Computed properties of Mn3PtF8 (P-42m)

Mn3PtF8 was built from Mn3NiF8 (P-42m; itself made from MnF2 by substitution) by replacing Ni by Pt.

How was it computed?
PBEsol: plane-wave DFT (GPAW), gave the structure
PET-OMat-S: machine-learned potential, relaxed for itself

Computing times, on virtual CPUs of a shared server
Method | k-points | One run
PBEsol (GPAW) | 7×7×6 | 3.2 min on 8 CPUs
r2SCAN (VASP) | 7×7×6 | not given
PET-OMat-S | n/a | under 1 s on 1 CPU
One run is the wall time to compute the 12-atom cell from scratch, at fixed geometry with those k-points, plus any analysis of its bands, orbitals and charges, which differs between methods.

A machine-learned potential finds that this structure, once disturbed, distorts and gains at least 73 meV per atom. Spin-orbit coupling is left out of the properties listed below, though the crystal holds Pt. The formation energy's elemental references include antiferromagnetic fcc Mn. Bulk Mn3PtF8 was computed with one antiparallel order, which can lower its symmetry. At its relaxed geometry under PBEsol, the parallel order ends about 25 meV per magnetic atom higher, and no other order was tried.

Where are the atoms?
data_Mn3PtF8
_symmetry_space_group_name_H-M 'P-42m'
_symmetry_Int_Tables_number 111
_cell_length_a 5.141
_cell_length_b 5.141
_cell_length_c 5.495
_cell_angle_alpha 90
_cell_angle_beta 90
_cell_angle_gamma 90
loop_
_atom_site_label
_atom_site_fract_x
_atom_site_fract_y
_atom_site_fract_z
F1 0.3021 0.3021 0.297
F2 0.1971 0.1971 0.737
Mn1 0 0 0
Mn2 0 0.5 0.5
Pt1 0.5 0.5 0

What does the calculation predict?
Property | PBEsol | PET-OMat-S
Band gap (eV) | 0.21 | n/a
Formation energy (eV/atom) | −1.673 | n/a
Spin moment per atom (μB) | 0.25 | n/a
Volume per atom (Å³) | 12.11 | 12.71

The PBEsol gap is so narrow that the bands may be crossed or inverted.

What is known of its stability?
At 0 K, PET-OMat-S finds it unstable, with imaginary vibration at the zone centre (down to 146i cm⁻¹).